Relaxed structures: Sr2P

Films of Sr2P were cut with (11-20) or (10-11) faces. Each has the bulk's composition, and bare surfaces. The in-plane lattice was held at the bulk's, and all atoms relaxed.

Sr2P (R-3m), relaxed in r2SCAN+SOC:
{"group": "R-3m", "cell": {"a": 4.46, "c": 22.419}, "sites": [["P", "3a", 0, 0, 0], ["Sr", "6c", 0, 0, 0.2638]]}

The (11-20) surface of Sr2P (R-3m), 8.8 Å film, relaxed in r2SCAN:
12
Lattice="7.9045 0.0159 0 -2.5314 7.2988 0 0 0 19.5872" pbc="T T F"
P -1.266 3.649 6.561
Sr 1.039 2.002 6.676
Sr 4.334 5.313 6.676
P 0 0 8.566
Sr 5.551 1.957 8.711
Sr -0.177 5.358 8.711
Sr 1.088 1.708 10.876
Sr 4.285 5.606 10.876
P -1.266 3.649 11.021
Sr 5.6 1.663 12.911
Sr -0.227 5.651 12.911
P 0 0 13.027

The (11-20) surface of Sr2P (R-3m), 8.8 Å film, relaxed in PBEsol:
12
Lattice="7.7381 0.0001 0 -2.4924 7.1864 0 0 0 19.5872" pbc="T T F"
P -1.246 3.593 6.602
Sr 1.039 1.954 6.712
Sr 4.206 5.233 6.712
P 0 0 8.591
Sr 5.399 1.907 8.727
Sr -0.153 5.28 8.727
Sr 1.093 1.687 10.86
Sr 4.152 5.5 10.86
P -1.246 3.593 10.996
Sr 5.452 1.639 12.875
Sr -0.207 5.547 12.875
P 0 0 12.985

The (11-20) surface of Sr2P (R-3m), 8.8 Å film, relaxed in r2SCAN+SOC:
12
Lattice="7.9042 0.0158 0 -2.5313 7.2986 0 0 0 19.5872" pbc="T T F"
P -1.266 3.649 6.561
Sr 1.039 2.002 6.676
Sr 4.334 5.313 6.676
P 0 0 8.567
Sr 5.55 1.957 8.711
Sr -0.177 5.358 8.711
Sr 1.088 1.708 10.876
Sr 4.285 5.606 10.876
P -1.266 3.649 11.021
Sr 5.599 1.663 12.911
Sr -0.227 5.651 12.911
P 0 0 13.027

The (10-11) surface of Sr2P (R-3m), 11.2 Å film, relaxed in r2SCAN:
9
Lattice="4.4602 0 0 -2.2301 7.5834 0 0 0 22.46" pbc="T T F"
Sr 0 1.323 6.855
P 0 7.18 7.481
Sr 2.23 5.348 8.365
Sr 2.23 0.493 10.365
P 2.23 6.255 11.23
Sr 0 4.433 12.095
Sr 2.23 7.162 14.095
P 0 5.33 14.979
Sr 2.23 3.604 15.605

The (10-11) surface of Sr2P (R-3m), 11.2 Å film, relaxed in PBEsol:
9
Lattice="4.3915 0 0 -2.1958 7.42 0 0 0 22.46" pbc="T T F"
Sr 0 1.293 6.891
P 0 6.994 7.522
Sr 2.196 5.179 8.417
Sr 2.196 0.51 10.358
P 2.196 6.12 11.23
Sr 0 4.31 12.102
Sr 2.196 7.062 14.043
P 0 5.247 14.938
Sr 2.196 3.527 15.569

The (10-11) surface of Sr2P (R-3m), 11.2 Å film, relaxed in r2SCAN+SOC:
9
Lattice="4.4601 0 0 -2.23 7.5831 0 0 0 22.46" pbc="T T F"
Sr 0 1.327 6.857
P 0 7.184 7.482
Sr 2.23 5.351 8.365
Sr 2.23 0.494 10.366
P 2.23 6.255 11.23
Sr 0 4.433 12.094
Sr 2.23 7.159 14.095
P 0 5.326 14.978
Sr 2.23 3.6 15.603
